Trigonal Pb2ZnSnTe4 from first principles

Pb2ZnSnTe4 was derived from Pb2CdSnSe4 (R-3m; itself made from Pb3CdSe4 by substitution) by replacing Se by Te, then replacing Cd by Zn.

Method
r2SCAN: meta-GGA DFT (our DFT code), gave the structure
PBEsol: plane-wave DFT (our DFT code), relaxed for itself
MACE-MPA-0: machine-learned potential, relaxed for itself
LDA: plane-wave DFT (VASP), relaxed for itself

Computing times, on virtual CPUs of a shared AMD EPYC server
Method | k-points | One run
r2SCAN (our DFT code) | 9×9×9 | 2 min on 1 CPU
PBEsol (our DFT code) | 9×9×9 | 81 s on 1 CPU
LDA (VASP) | 9×9×9 | not given
OFR2 (VASP) | 9×9×9 | not given
SCAN (VASP) | 9×9×9 | not given
HSE06 (our DFT code) | 9×9×9 | 50 s on 16 CPUs
MACE-MPA-0 | n/a | under 1 s on 1 CPU
One run is the wall time to compute the 8-atom cell from scratch, at fixed geometry with those k-points, plus any analysis of its bands, orbitals and charges, which differs between methods.

A machine-learned potential finds that this structure, once disturbed, distorts and gains at least 32 meV per atom. The density of states is a broadened average over interpolated bands, and can be 20% or more from the value at the Fermi level itself.

Structure
The crystal is trigonal (R-3m). Its primitive cell in fractional coordinates:
a, b, c = 4.434, 4.434, 14.878 Å; α, β, γ = 98.57°, 98.57°, 60°
Te 0.8754 0.8754 0.6262
Te 0.6325 0.6325 0.8975
Te 0.3675 0.3675 0.1025
Te 0.1246 0.1246 0.3738
Zn 0 0 0
Sn 0.5 0.5 0.5
Pb 0.7464 0.7464 0.2393
Pb 0.2536 0.2536 0.7607

Properties
Property | r2SCAN | PBEsol | MACE-MPA-0 | LDA
Formation energy (eV/atom) | −0.346 | −0.271 | −0.321 | −0.264
Volume per atom (Å³) | 31.19 | 29.95 | 31.61 | 29.29
Bulk modulus (GPa) | n/a | 49 | n/a | n/a
Density of states at E_F (states/eV per atom) | 0.05 | 0.09 | n/a | 0.11
Shear modulus (GPa) | n/a | 14 | n/a | n/a
Debye temperature from elasticity (K) | n/a | 144 | n/a | n/a
Highest phonon at Γ (cm⁻¹) | 133 | 133 | 134 | n/a

It has no band gap in r2SCAN.

Stability
At 0 K, r2SCAN finds it unstable, with imaginary vibration at the zone centre (down to 44i cm⁻¹), though PBEsol finds no imaginary vibration at the zone centre.